Relaxed structures: Fe3Si

In Fe3Si, every Fe atom was replaced by Cu, Ru or Os. Each began in the structure of Fe3Si, and the atoms and the lattice relaxed within its symmetry.

Fe3Si (Fm-3m), spin-polarized, relaxed in r2SCAN (our DFT code):
{"group": "Fm-3m", "cell": {"a": 5.619}, "sites": [["Fe", "4a", 0, 0, 0], ["Fe", "8c", 0.25, 0.25, 0.25], ["Si", "4b", 0, 0, 0.5]]}

Fe3Si (Fm-3m), spin-polarized, relaxed in rVV10 (VASP):
{"group": "Fm-3m", "cell": {"a": 5.62}, "sites": [["Fe", "4a", 0, 0, 0], ["Fe", "8c", 0.25, 0.25, 0.25], ["Si", "4b", 0, 0, 0.5]]}

Fe3Si (Fm-3m), spin-polarized, relaxed in TM (VASP):
{"group": "Fm-3m", "cell": {"a": 5.546}, "sites": [["Fe", "4a", 0, 0, 0], ["Fe", "8c", 0.25, 0.25, 0.25], ["Si", "4b", 0, 0, 0.5]]}

Fe3Si (Fm-3m), spin-polarized, relaxed in r2SCAN+rVV10 (our DFT code):
{"group": "Fm-3m", "cell": {"a": 5.603}, "sites": [["Fe", "4a", 0, 0, 0], ["Fe", "8c", 0.25, 0.25, 0.25], ["Si", "4b", 0, 0, 0.5]]}

Cu3Si (Fm-3m), unstable to distortion according to a learned potential, relaxed in r2SCAN (our DFT code):
{"group": "Fm-3m", "cell": {"a": 5.718}, "sites": [["Cu", "4a", 0, 0, 0], ["Cu", "8c", 0.25, 0.25, 0.25], ["Si", "4b", 0, 0, 0.5]]}

Cu3Si (Fm-3m), unstable to distortion according to a learned potential, relaxed in TM (VASP):
{"group": "Fm-3m", "cell": {"a": 5.691}, "sites": [["Cu", "4a", 0, 0, 0], ["Cu", "8c", 0.25, 0.25, 0.25], ["Si", "4b", 0, 0, 0.5]]}

Cu3Si (Fm-3m), unstable to distortion according to a learned potential, relaxed in r2SCAN+rVV10 (our DFT code):
{"group": "Fm-3m", "cell": {"a": 5.699}, "sites": [["Cu", "4a", 0, 0, 0], ["Cu", "8c", 0.25, 0.25, 0.25], ["Si", "4b", 0, 0, 0.5]]}

Cu3Si (Fm-3m), unstable to distortion according to a learned potential, relaxed in HSE06 (our DFT code):
{"group": "Fm-3m", "cell": {"a": 5.778}, "sites": [["Cu", "4a", 0, 0, 0], ["Cu", "8c", 0.25, 0.25, 0.25], ["Si", "4b", 0, 0, 0.5]]}

Ru3Si (Fm-3m), spin-polarized, unstable to distortion according to a learned potential, relaxed in TM (VASP):
{"group": "Fm-3m", "cell": {"a": 5.984}, "sites": [["Ru", "4a", 0, 0, 0], ["Ru", "8c", 0.25, 0.25, 0.25], ["Si", "4b", 0, 0, 0.5]]}

Ru3Si (Fm-3m), spin-polarized, unstable to distortion according to a learned potential, relaxed in HSE06 (our DFT code):
{"group": "Fm-3m", "cell": {"a": 6.005}, "sites": [["Ru", "4a", 0, 0, 0], ["Ru", "8c", 0.25, 0.25, 0.25], ["Si", "4b", 0, 0, 0.5]]}

Os3Si (Fm-3m), unstable to distortion according to a learned potential, relaxed in r2SCAN (our DFT code):
{"group": "Fm-3m", "cell": {"a": 6.047}, "sites": [["Os", "4a", 0, 0, 0], ["Os", "8c", 0.25, 0.25, 0.25], ["Si", "4b", 0, 0, 0.5]]}

Os3Si (Fm-3m), unstable to distortion according to a learned potential, relaxed in PBEsol (our DFT code):
{"group": "Fm-3m", "cell": {"a": 6.036}, "sites": [["Os", "4a", 0, 0, 0], ["Os", "8c", 0.25, 0.25, 0.25], ["Si", "4b", 0, 0, 0.5]]}

Os3Si (Fm-3m), unstable to distortion according to a learned potential, relaxed in rVV10 (VASP):
{"group": "Fm-3m", "cell": {"a": 6.16}, "sites": [["Os", "4a", 0, 0, 0], ["Os", "8c", 0.25, 0.25, 0.25], ["Si", "4b", 0, 0, 0.5]]}

Os3Si (Fm-3m), unstable to distortion according to a learned potential, relaxed in TM (VASP):
{"group": "Fm-3m", "cell": {"a": 6.032}, "sites": [["Os", "4a", 0, 0, 0], ["Os", "8c", 0.25, 0.25, 0.25], ["Si", "4b", 0, 0, 0.5]]}

Os3Si (Fm-3m), unstable to distortion according to a learned potential, relaxed in r2SCAN+rVV10 (our DFT code):
{"group": "Fm-3m", "cell": {"a": 6.033}, "sites": [["Os", "4a", 0, 0, 0], ["Os", "8c", 0.25, 0.25, 0.25], ["Si", "4b", 0, 0, 0.5]]}

Os3Si (Fm-3m), unstable to distortion according to a learned potential, relaxed in HSE06 (our DFT code):
{"group": "Fm-3m", "cell": {"a": 6.032}, "sites": [["Os", "4a", 0, 0, 0], ["Os", "8c", 0.25, 0.25, 0.25], ["Si", "4b", 0, 0, 0.5]]}

Cu3Si (Fm-3m), held on the lattice of Fe3Si, relaxed in r2SCAN (our DFT code):
{"group": "Fm-3m", "cell": {"a": 5.619}, "sites": [["Cu", "4a", 0, 0, 0], ["Cu", "8c", 0.25, 0.25, 0.25], ["Si", "4b", 0, 0, 0.5]]}

Cu3Si (Fm-3m), held on the lattice of Fe3Si, relaxed in PBEsol (our DFT code):
{"group": "Fm-3m", "cell": {"a": 5.528}, "sites": [["Cu", "4a", 0, 0, 0], ["Cu", "8c", 0.25, 0.25, 0.25], ["Si", "4b", 0, 0, 0.5]]}

Cu3Si (Fm-3m), held on the lattice of Fe3Si, relaxed in TM (VASP):
{"group": "Fm-3m", "cell": {"a": 5.546}, "sites": [["Cu", "4a", 0, 0, 0], ["Cu", "8c", 0.25, 0.25, 0.25], ["Si", "4b", 0, 0, 0.5]]}

Cu3Si (Fm-3m), held on the lattice of Fe3Si, relaxed in r2SCAN+rVV10 (our DFT code):
{"group": "Fm-3m", "cell": {"a": 5.603}, "sites": [["Cu", "4a", 0, 0, 0], ["Cu", "8c", 0.25, 0.25, 0.25], ["Si", "4b", 0, 0, 0.5]]}

Cu3Si (Fm-3m), held on the lattice of Fe3Si, relaxed in HSE06 (our DFT code):
{"group": "Fm-3m", "cell": {"a": 5.739}, "sites": [["Cu", "4a", 0, 0, 0], ["Cu", "8c", 0.25, 0.25, 0.25], ["Si", "4b", 0, 0, 0.5]]}
